Computed properties of Ti2NiAl5 (P2)

The starting structure is that of Al (Fm-3m), with 1/4 of the Al replaced by Ti and 1/8 of the Al replaced by Ni in one ordered arrangement.

How was it computed?
VASP relaxed the cell in PBEsol, with PBE PAW potentials (Al, Ti_sv, Ni), a 450 eV cutoff, Gaussian smearing of 0.1 eV. A copy was also relaxed with the machine-learned potential MACE-MPA-0.

Computing times, on virtual CPUs of a shared server
Method | k-points | One run
PBEsol (VASP) | 9×7×8 | 3.7 min on 1 CPU
r2SCAN (VASP) | 9×7×8 | 2.5 min on 12 CPUs
MACE-MPA-0 | n/a | under 1 s on 1 CPU
One run is the wall time to compute the 8-atom cell from scratch, at fixed geometry with those k-points, plus any analysis of its bands, orbitals and charges, which differs between methods.

A machine-learned potential finds that this structure, once disturbed, distorts and gains at least 33 meV per atom. The density of states is a broadened average over interpolated bands, and can be 20% or more from the value at the Fermi level itself. The properties listed below are for a state with no moment on Ni.

What does the calculation predict?
Method | Formation energy (eV/atom) | Volume per atom (Å³) | Density of states at E_F (states/eV per atom)
PBEsol | −0.241 | 15.04 | 0.61
MACE-MPA-0 | −0.247 | 15.37 | n/a

It has no band gap in PBEsol, and the states at the Fermi level are mainly Ti d and Ni d.

What is known of its stability?
At 0 K, MACE-MPA-0 finds it unstable, with imaginary vibration at the zone centre (down to 46i cm⁻¹).

Where are the atoms?
The crystal is monoclinic (P2). Its primitive cell in POSCAR format:
Ti2NiAl5
1.0
4.7426 0 0.0717
0 5.5415 0
-1.5137 0 4.556
Al Ti Ni
5 2 1
Direct
0 0.9926 0
0.5 0.744 0
0 0.2486 0.5
0.5 0.2719 0
0.5 0.0055 0.5
0.5 0.5135 0.5
0 0.7289 0.5
0 0.4949 0